TiPt2SSe5 (P3m1)

The starting structure is that of PtSe2 (P-3m1), with 1/6 of the Se replaced by S and 1/3 of the Pt replaced by Ti in one ordered arrangement.

r2SCAN+D3(BJ): meta-GGA DFT (VASP), gave the structure
rev-vdW-DF2: plane-wave DFT (VASP), relaxed for itself
LDA: plane-wave DFT (GPAW), at the r2SCAN+D3(BJ) geometry

Computing times, on virtual CPUs of a shared Intel Xeon server
Method | k-points | One run
r2SCAN+D3(BJ) (VASP) | 10×10×2 | not given
r2SCAN+D3(BJ) (GPAW) | 10×10×2 | 1.8 min on 6 CPUs
rev-vdW-DF2 (VASP) | 10×10×2 | not given
LDA (GPAW) | 10×10×2 | 2.6 min on 2 CPUs
v2-sregTM (VASP) | 10×10×2 | not given
SCAN (GPAW) | 10×10×2 | 4.1 min on 4 CPUs
HSE06+D3(BJ) (VASP) | 10×10×2 | not given
One run is the wall time to compute the 9-atom cell from scratch, at fixed geometry with those k-points, plus any analysis of its bands, orbitals and charges, which differs between methods. HSE06+D3(BJ) (VASP) takes its exact exchange from every second k-point along each axis.

The formation energy's elemental references include the S8 molecule. The density of states is a broadened average over interpolated bands, and can be 20% or more from the value at the Fermi level itself.

The crystal is trigonal (P3m1). Its primitive cell in POSCAR format:
TiPt2SSe5
1.0
1.8195 -3.1514 0
1.8195 3.1514 0
0 0 16.6465
S Ti Se Pt
1 1 5 2
Direct
0 0 0.5923
0.3333 0.6667 0.3379
0 0 0.2487
0.6667 0.3333 0.0763
0.6667 0.3333 0.4265
0 0 0.9146
0.6667 0.3333 0.744
0.3333 0.6667 0.9954
0.3333 0.6667 0.6644

Formation energy (eV/atom): r2SCAN+D3(BJ) gives −0.728, rev-vdW-DF2 gives −0.632
Volume per atom (Å³): r2SCAN+D3(BJ) gives 21.21, rev-vdW-DF2 gives 20.91
Density of states at E_F (states/eV per atom): r2SCAN+D3(BJ) gives 0.14, rev-vdW-DF2 gives 0.23, LDA gives 0.21

It has no band gap in r2SCAN+D3(BJ), and the states at the Fermi level are mainly Ti d and Se p. The tight-binding model GFN1-xTB disagrees on the density of states at E_F, giving 1.17 states/eV per atom.